Orthorhombic NbMo2CN2 from first principles

The starting structure is that of MoN (P-6m2), with 1/3 of the Mo replaced by Nb and 1/3 of the N replaced by C in one ordered arrangement.

How was it computed?
The geometry is from r2SCAN (our DFT code, 500 eV cutoff) under symmetry constraints. Values from PBEsol (our DFT code) follow a separate relaxation.

Computing times, on virtual CPUs of a shared AMD EPYC server
Method | k-points | One run
r2SCAN (our DFT code) | 14×13×13 | 2.6 min on 1 CPU
PBEsol (our DFT code) | 14×13×13 | 85 s on 1 CPU
OFR2 (VASP) | 14×13×13 | not given
SCAN (VASP) | 14×13×13 | not given
HSE06 (our DFT code) | 11×11×11 | 62 s on 8 CPUs
HISS+SOC (our DFT code) | 11×11×11 | 4.1 min on 16 CPUs
One run is the wall time to compute the 6-atom cell from scratch, at fixed geometry with those k-points, plus any analysis of its bands, orbitals and charges, which differs between methods.

The formation energy's elemental references include diamond-cubic C. The plasma energy is the unscreened one, from the bands' slopes on the Fermi surface, which was sampled on a fine grid of its own, and not on the k-mesh. It is not the plasmon's energy, which is shifted by transitions between bands. Among metals that have been measured, Drude fits to optical data mostly come within 10% of such values for simple and noble metals. They are up to about 40% lower for transition metals and their compounds, and lower still for strongly correlated ones. The mean over directions is a root mean square. The resistivity is only the part that phonons cause in a perfect, ordered crystal, by the Boltzmann equation with harmonic phonons and no thermal expansion. In tests, half of 74 compounds measured 1.1 to 2 times r2SCAN's value, or 1.2 to 2.1 times PBEsol's, in part from their defects. A quarter measured more, carbides often several times as much, and a few about a third less than was computed. The mean over directions is the inverse of the mean conductivity, and is near a polycrystal's value.

What does the calculation predict?
Formation energy (eV/atom): r2SCAN gives −0.711, PBEsol gives −0.742
Volume per atom (Å³): r2SCAN gives 10.40, PBEsol gives 10.21
Resistivity from phonons at 300 K (mean over directions), in μΩ cm: r2SCAN gives 16.1, PBEsol gives 14.3
Drude plasma energy (mean over directions), in eV: r2SCAN gives 4.29, PBEsol gives 4.35

It has no band gap in r2SCAN, and the states at the Fermi level are mainly Mo d and Nb d. It has none in HSE06 or HISS+SOC either. The machine-learned potential SevenNet-0 disagrees on the formation energy, giving −0.461 eV/atom.

What is known of its stability?
At 0 K, r2SCAN finds no imaginary vibration in a supercell of 750 atoms.

Where are the atoms?
data_NbMo2CN2
_symmetry_space_group_name_H-M 'Amm2'
_symmetry_Int_Tables_number 38
_cell_length_a 2.831
_cell_length_b 2.913
_cell_length_c 15.132
_cell_angle_alpha 90
_cell_angle_beta 90
_cell_angle_gamma 90
loop_
_atom_site_label
_atom_site_fract_x
_atom_site_fract_y
_atom_site_fract_z
C1 0.5 0 0.7774
N1 0.5 0 0.4436
N2 0.5 0 0.1123
Nb1 0 0 0
Mo1 0 0 0.3319
Mo2 0 0 0.6681